Crystal record: WFeB (Pnma)

The starting structure is Materials Project mp-1103093.

Method
VASP relaxed the atoms and the lattice in PBE, with PBE PAW potentials (B, Fe_pv, W_sv), a 520 eV cutoff, Gaussian smearing of 0.1 eV and 8×5×2 k-points along the computed cell's own vectors. The spins are collinear and spin–orbit coupling is left out, so no moment has an orbital part. An atom's moment is the part within a sphere round it, so the atoms' moments needn't add up to the cell's. In a test, such moments on V to Ni lay typically 0.2 to 0.4 μB from measured ordered moments. In a test, a search of spin orders like the one below ended with antiparallel spins for three in four known antiferromagnets, and with parallel ones for seven in eight ferromagnets.

Computing times, on virtual CPUs of a shared Intel Xeon server
Method | k-points | Work | Runs | Total CPU time
PBE (VASP) | 8×5×2 | 1 cell of 24 atoms, relaxed | 9 | 7.1 h
A total includes any relaxation, mostly from another method's geometry, and further runs for band edges, spin states, other properties or references, whose cells and meshes can differ.

The PBE formation energy is against the pure elements, each relaxed by the same method, and has no fitted corrections. In a test on known compounds, such values lay typically 0.05 eV per atom from measured enthalpies, and over 0.18 in one case of ten. It doesn't show whether the crystal is stable against other compounds.

Results
Net spin moment of the 24-atom cell: PBE gives 0.00 μB
Formation energy: PBE gives −0.375 eV/atom
Volume: PBE gives 10.45 Å³ per atom

In PBE the state given has antiparallel spins that cancel, and no gap or one of under 0.1 eV. Its spins started with sizes of 3 μB on Fe. The cell was doubled to hold this order. The crystal was first relaxed from a start with parallel spins, and two other patterns of signs were then tried at that geometry. The lower lay 7 meV per atom of Fe below the first state, so it was relaxed in its turn and is the one given. The first had parallel spins, with a net moment of 8.38 μB for this cell. So small a difference leaves the true order open. The relaxation kept the symmetry of the atoms and their starting spins. Any distortions of under 0.02 Å were then averaged out.

Structure
The crystal is orthorhombic (Pnma). Its 24-atom cell in JSON:
{"lattice_angstrom": [[0.0, -3.1556, 0.0], [-5.8466, 0.0, 0.0], [0.0, 0.0, -13.5998]], "species": ["B", "B", "B", "B", "B", "B", "B", "B", "Fe", "Fe", "Fe", "Fe", "Fe", "Fe", "Fe", "Fe", "W", "W", "W", "W", "W", "W", "W", "W"], "fractional": [[0.75, 0.7347, 0.9331], [0.75, 0.2347, 0.8169], [0.25, 0.2653, 0.5669], [0.25, 0.7653, 0.6831], [0.75, 0.7347, 0.4331], [0.75, 0.2347, 0.3169], [0.25, 0.2653, 0.0669], [0.25, 0.7653, 0.1831], [0.75, 0.8575, 0.7791], [0.75, 0.3575, 0.9709], [0.25, 0.1425, 0.7209], [0.25, 0.6425, 0.5291], [0.75, 0.8575, 0.2791], [0.75, 0.3575, 0.4709], [0.25, 0.1425, 0.2209], [0.25, 0.6425, 0.0291], [0.75, 0.9704, 0.5863], [0.75, 0.4704, 0.6637], [0.25, 0.0296, 0.9137], [0.25, 0.5296, 0.8363], [0.75, 0.9704, 0.0863], [0.75, 0.4704, 0.1637], [0.25, 0.0296, 0.4137], [0.25, 0.5296, 0.3363]]}

Spin moments in μB, in the same order of atoms:
PBE: −0.02 −0.02 0.01 −0.01 0.02 0.02 −0.01 0.01 1.06 1.06 1.25 −1.25 −1.06 −1.06 −1.25 1.25 −0.05 0.05 −0.02 −0.02 0.05 −0.05 0.02 0.02

Experiment
The measured lattice constant b is 3.164 Å at 300 K (Gamage et al., 2026), while PBE gives 3.156 Å. The measured lattice constant a is 5.824 Å at 300 K (Gamage et al., 2026), while PBE gives 5.847 Å. The measured lattice constant c is 6.816 Å at 300 K (Gamage et al., 2026), while PBE gives 6.800 Å. The measured ordered moment of Fe is 0.8 μB at 8 K (Gamage et al., 2026; it includes the orbital moment), while PBE gives 1.25 μB.